Crystal record: Y3Pd2Sn7 (R-3m)

This crystal was modelled from Y3Ag2Al7 (R-3m) by replacing Ag by Pd, then replacing Al by Sn.

r2SCAN: meta-GGA DFT (VASP), gave the structure
PBEsol: plane-wave DFT (VASP), relaxed for itself
MACE-MPA-0: machine-learned potential, relaxed for itself

Computing times, on virtual CPUs of a shared Intel Xeon server
Method | k-points | One run
r2SCAN (VASP) | 7×7×7 | not given
r2SCAN (GPAW) | 7×7×7 | 22 min on 8 CPUs
PBEsol (VASP) | 7×7×7 | not given
mBEEF (VASP) | 7×7×7 | not given
MACE-MPA-0 | n/a | under 1 s on 1 CPU
One run is the wall time to compute the 12-atom cell from scratch, at fixed geometry with those k-points, plus any analysis of its bands, orbitals and charges, which differs between methods.

A machine-learned potential finds that this structure, once disturbed, distorts and gains at least 144 meV per atom. The density of states is a broadened average over interpolated bands, and can be 20% or more from the value at the Fermi level itself.

The crystal is trigonal (R-3m). Its primitive cell in POSCAR format:
Y3Pd2Sn7
1.0
0 5.3515 3.0897
0 0 -6.1794
-8.9801 -1.7838 3.0897
Sn Y Pd
7 3 2
Direct
0.5 0 0.5
0.0666 0.6505 0.2345
0.9334 0.3495 0.7655
0.584 0.1679 0.2345
0.416 0.8321 0.7655
0.584 0.6505 0.2345
0.416 0.3495 0.7655
0 0 0
0.8588 0.7177 0.5765
0.1412 0.2823 0.4235
0.6627 0.3253 0.988
0.3373 0.6747 0.012

Property | r2SCAN | PBEsol | MACE-MPA-0
Formation energy (eV/atom) | −0.345 | −0.415 | −0.383
Volume per atom (Å³) | 24.75 | 24.11 | 25.12
Density of states within 0.4 eV of E_F (states/eV per atom) | 0.55 | 0.60 | n/a

It has no band gap in r2SCAN.

At 0 K, MACE-MPA-0 finds it unstable, with imaginary vibration at the zone centre (down to 61i cm⁻¹).